Monoclinic Ga3Sb3Se4Te5 from first principles

Ga3Sb3Se4Te5 was built from Bi3Sb3Se4Te5 (Cm; itself made from Sb2Te3 by substitution) by replacing Bi by Ga.

VASP relaxed the cell in PBE+D3(BJ), with PBE PAW potentials (Ga_d, Se, Sb, Te), a 450 eV cutoff, Gaussian smearing of 0.1 eV.

Computing times, on virtual CPUs of a shared server
Method | k-points | One run
PBE+D3(BJ) (VASP) | 8×3×3 | 3.8 min on 4 CPUs
One run is the wall time to compute the 15-atom cell from scratch, at fixed geometry with those k-points, plus any analysis of its bands, orbitals and charges, which differs between methods.

A machine-learned potential finds that this structure, once disturbed, distorts and gains at least 10 meV per atom. The density of states is a broadened average over interpolated bands, and can be 20% or more from the value at the Fermi level itself.

The crystal is monoclinic, Cm (No. 8), with a = 19.310 Å, b = 4.003 Å, c = 13.235 Å, β = 128.7°. Its sites are Se 2a (0.9638, 0, 0.2670), 2a (0.6959, 0, 0.0748), 2a (0.0085, 0, 0.0027), 2a (0.3677, 0, 0.3725); Sb 2a (0.4728, 0, 0.1318), 2a (0.8709, 0, 0.5196), 2a (0.8018, 0, 0.8056); Te 2a (0.6143, 0, 0.5841), 2a (0.6713, 0, 0.3376), 2a (0.2751, 0, 0.9455), 2a (0.0601, 0, 0.7593), 2a (0.3438, 0, 0.6732); Ga 2a (0.1913, 0, 0.1917), 2a (0.1313, 0, 0.4588), 2a (0.5314, 0, 0.8761).

Formation energy (eV/atom): PBE+D3(BJ) gives −0.217
Volume per atom (Å³): PBE+D3(BJ) gives 26.60
Density of states within 0.4 eV of E_F (states/eV per atom): PBE+D3(BJ) gives 0.29

It has no band gap in PBE+D3(BJ), and the states at the Fermi level are mainly Te p and Se p.